Cubic Cr3Sb from first principles

Cr3Sb was modelled from Mo3Sn (Pm-3n) by replacing Sn by Sb, then replacing Mo by Cr.

How was it computed?
Structure relaxed by r2SCAN in our DFT code. Relaxed separately: the hybrid HSE06 (our DFT code), PBEsol (our DFT code) and the machine-learned potential PET-OMat-S.

Computing times, on virtual CPUs of a shared Intel Xeon server
Method | k-points | One run
r2SCAN (our DFT code) | 8×8×8 | 1.8 min on 1 CPU
PBEsol (our DFT code) | 8×8×8 | 1.7 min on 1 CPU
r2SCAN (our DFT code, second run) | 8×8×8 | 65 s on 1 CPU
mBEEF (VASP) | 8×8×8 | not given
HSE06 (our DFT code) | 7×7×7 | 93 s on 6 CPUs
HSE12s (our DFT code) | 7×7×7 | 98 s on 6 CPUs
PET-OMat-S | n/a | under 1 s on 1 CPU
PBEsol+DMFT (w2dynamics) | 12×12×12 | not given
One run is the wall time to compute the 8-atom cell from scratch, at fixed geometry with those k-points, plus any analysis of its bands, orbitals and charges, which differs between methods. DMFT's k-points and times are for primitive cells, which can have fewer atoms, and one run covers its bands and all the iterations of its loop.

The properties listed below are for a state with no moment on Cr. HSE06 tends to make a metal's bands too wide and its moments too large, so a GGA is often nearer to measurement. The density of states is a broadened average over interpolated bands, and can be 20% or more from the value at the Fermi level itself.

Where are the atoms?
Cubic, Pm-3n (No. 223), with a = 4.747 Å
Cr 6c (0, 1/2, 1/4)
Sb 2a (0, 0, 0)

What does the calculation predict?
Property | r2SCAN | HSE06 | PBEsol | PET-OMat-S
Formation energy (eV/atom) | 0.434 | 1.041 | 0.182 | 0.225
Volume per atom (Å³) | 13.37 | 13.05 | 13.18 | 13.69
Bulk modulus (GPa) | n/a | 241 | n/a | 183
Density of states at E_F (states/eV per atom) | 0.92 | 0.55 | 0.98 | n/a
Shear modulus (GPa) | n/a | 123 | n/a | 94
Debye temperature from elasticity (K) | n/a | 525 | n/a | 464
Highest phonon at Γ (cm⁻¹) | 302 | 314 | 301 | 285

It has no band gap in r2SCAN, and the states at the Fermi level are mainly Cr d. It has none in HSE06 or HSE12s either. Dynamical mean-field theory (PBEsol+DMFT in w2dynamics; U = 4.5 eV and J = 0.7 eV on Cr d; a static U of 2 eV on Sb p) describes the paramagnet at 600 K. Such results depend on U and J, and some true Mott insulators stay metals. The paramagnet is a Fermi liquid. It has a mass enhancement of 1.5 and no large unscreened d moment.

What is known of its stability?
At 0 K, r2SCAN finds no imaginary vibration at the zone centre. In r2SCAN it is unstable against its elements.